Computed properties of Li2LaSi2 (P4/mmm)

Li2LaSi2 was built from Mg2LaSi2 (P4/mmm) by replacing Mg by Li.

VASP relaxed the cell in r2SCAN, with PBE PAW potentials (Li_sv, Si, La), a 520 eV cutoff, Gaussian smearing of 0.1 eV. That geometry also served for the hybrid HSE06 (VASP) and RPA@r2SCAN (VASP). A copy was also relaxed with PBEsol (Quantum ESPRESSO).

Computing times, on virtual CPUs of a shared AMD EPYC server
Method | k-points | One run
r2SCAN (VASP) | 8×8×6 | not given
r2SCAN (GPAW) | 8×8×6 | 2.7 min on 2 CPUs
PBEsol (Quantum ESPRESSO) | 8×8×6 | not given
TASK (VASP) | 8×8×6 | not given
HSE06 (VASP) | 8×8×6 | not given
HSE12s (VASP) | 8×8×6 | not given
RPA@r2SCAN (VASP) | n/a | not given
One run is the wall time to compute the 5-atom cell from scratch, at fixed geometry with those k-points, plus any analysis of its bands, orbitals and charges, which differs between methods. HSE06 (VASP) takes its exact exchange from every second k-point along each axis. The RPA's time for a cell covers about twenty starts of its program, on the primitive cell and several k-meshes, which count as one run.

The RPA's numerical error is about 5 meV per atom in a crystal with a clear gap and 15 in one without, or at times three times that, so it doesn't resolve smaller differences. HSE06 tends to make a metal's bands too wide and its moments too large, so a GGA is often nearer to measurement. The density of states is a broadened average over interpolated bands, and can be 20% or more from the value at the Fermi level itself.

The crystal is tetragonal (P4/mmm). Its primitive cell in POSCAR format:
Li2LaSi2
1.0
4.2087 0 0
0 4.2087 0
0 0 5.8428
Li Si La
2 2 1
Direct
0 0.5 0.5
0.5 0 0.5
0.5 0.5 0.2006
0.5 0.5 0.7994
0 0 0

Property | r2SCAN | HSE06 | PBEsol | RPA@r2SCAN
Formation energy (eV/atom) | −0.467 | n/a | −0.440 | −0.404
Volume per atom (Å³) | 20.70 | n/a | 19.76 | n/a
Density of states at E_F (states/eV per atom) | 0.50 | 0.40 | 0.54 | n/a

It has no band gap in r2SCAN, and the states at the Fermi level are mainly La d and Si p. It has none in HSE06 or HSE12s either.

At 0 K, the machine-learned potential PET-OMAD-S finds no imaginary vibration in a supercell of 40 atoms.